Relaxed structures: Mo2GaC

The amount of W in Mo2GaC was varied, by putting it in place of one Mo atom in cells of 32 and 8 atoms. In each cell the atoms and the lattice relaxed.

W substituting for Mo in Mo2GaC (P63/mmc), 6.25% W, relaxed in r2SCAN (VASP):
{"group": "P3m1", "cell": {"a": 6.124, "c": 13.079}, "sites": [["C", "1c", "2/3", "1/3", 0.001], ["C", "1c", "2/3", "1/3", 0.4996], ["C", "3d", 0.1658, 0.3317, 0.9996], ["C", "3d", 0.1665, 0.333, 0.5002], ["Ga", "1a", 0, 0, 0.2502], ["Ga", "1b", "1/3", "2/3", 0.7498], ["Ga", "3d", 0.0028, 0.5014, 0.25], ["Ga", "3d", 0.3334, 0.1667, 0.7498], ["Mo", "1a", 0, 0, 0.5892], ["Mo", "1b", "1/3", "2/3", 0.0867], ["Mo", "1b", "1/3", "2/3", 0.4118], ["Mo", "3d", 0.3328, 0.1664, 0.4108], ["Mo", "3d", 0.334, 0.167, 0.0899], ["Mo", "3d", 0.5004, 0.0008, 0.589], ["Mo", "3d", 0.5014, 0.0028, 0.9107], ["W", "1a", 0, 0, 0.9113]]}

W substituting for Mo in Mo2GaC (P63/mmc), 6.25% W, relaxed in PBEsol (Quantum ESPRESSO):
{"group": "P3m1", "cell": {"a": 6.065, "c": 13.054}, "sites": [["C", "1c", "2/3", "1/3", 0.0008], ["C", "1c", "2/3", "1/3", 0.4998], ["C", "3d", 0.1663, 0.3325, 0.9999], ["C", "3d", 0.1666, 0.3331, 0.5001], ["Ga", "1a", 0, 0, 0.2502], ["Ga", "1b", "1/3", "2/3", 0.7498], ["Ga", "3d", 0.0015, 0.5008, 0.2501], ["Ga", "3d", 0.3338, 0.1669, 0.7496], ["Mo", "1a", 0, 0, 0.589], ["Mo", "1b", "1/3", "2/3", 0.0874], ["Mo", "1b", "1/3", "2/3", 0.4116], ["Mo", "3d", 0.333, 0.1665, 0.4111], ["Mo", "3d", 0.3338, 0.1669, 0.0896], ["Mo", "3d", 0.5002, 0.0005, 0.5888], ["Mo", "3d", 0.5011, 0.0022, 0.9109], ["W", "1a", 0, 0, 0.9111]]}

W substituting for Mo in Mo2GaC (P63/mmc), 25% W, relaxed in r2SCAN (VASP):
8
Lattice="3.0641 0 0 -1.532 2.6536 0 0 0 13.068" pbc="T T T"
Mo 0 1.769 1.166
Ga 1.532 0.885 3.27
Mo 0 1.769 5.376
C 0 0 6.537
Mo 1.532 0.885 7.7
Ga 0 1.769 9.792
W 1.532 0.885 11.901
C 0 0 13.064

W substituting for Mo in Mo2GaC (P63/mmc), 25% W, relaxed in PBEsol (Quantum ESPRESSO):
8
Lattice="3.0333 0 0 -1.5166 2.6269 0 0 0 13.0636" pbc="T T T"
C 0 0 0.006
Mo 0 1.751 1.168
Ga 1.517 0.876 3.271
Mo 0 1.751 5.375
C 0 0 6.533
Mo 1.517 0.876 7.693
Ga 0 1.751 9.782
W 1.517 0.876 11.895
